Crystal record: SnTi2Se6 (R-3)

This crystal was derived from SnPt2Se6 (R-3; itself made from PtSe2 by substitution) by replacing Pt by Ti.

How was it computed?
Our DFT code relaxed the cell in r2SCAN+D3(BJ), with our DFT code's soft PAW datasets, plane waves to 500 eV, Gaussian smearing of 0.1 eV. That geometry also served for LDA (Quantum ESPRESSO). A copy was also relaxed with rVV10 (our DFT code).

Computing times, on virtual CPUs of a shared AMD EPYC server
Method | k-points | One run
r2SCAN+D3(BJ) (our DFT code) | 6×6×6 | 56 s on 1 CPU
rVV10 (our DFT code) | 6×6×6 | 40 s on 1 CPU
LDA (Quantum ESPRESSO) | 6×6×6 | not given
MS-PBEl (VASP) | 6×6×6 | not given
rSCAN (VASP) | 6×6×6 | not given
One run is the wall time to compute the 9-atom cell from scratch, at fixed geometry with those k-points, plus any analysis of its bands, orbitals and charges, which differs between methods.

The density of states is a broadened average over interpolated bands, and can be 20% or more from the value at the Fermi level itself.

Where are the atoms?
The crystal is trigonal (R-3). Its primitive cell in POSCAR format:
SnTi2Se6
1.0
3.1731 1.832 6.0814
-3.1731 1.832 6.0814
0 -3.6639 6.0814
Se Sn Ti
6 1 2
Direct
0.265 0.5668 0.9168
0.0832 0.735 0.4332
0.5668 0.9168 0.265
0.4332 0.0832 0.735
0.9168 0.265 0.5668
0.735 0.4332 0.0832
0 0 0
0.6656 0.6656 0.6656
0.3344 0.3344 0.3344

What does the calculation predict?
Property | r2SCAN+D3(BJ) | rVV10 | LDA
Formation energy (eV/atom) | −0.948 | −0.762 | n/a
Volume per atom (Å³) | 23.57 | 24.21 | n/a
Bulk modulus (GPa) | n/a | 38 | n/a
Density of states within 0.4 eV of E_F (states/eV per atom) | 0.26 | 0.45 | 0.40
Shear modulus (GPa) | n/a | 13 | n/a

It has no band gap in r2SCAN+D3(BJ), and the states at the Fermi level are mainly Se p and Ti d.

What is known of its stability?
At 0 K, r2SCAN+D3(BJ) finds no imaginary vibration at the zone centre.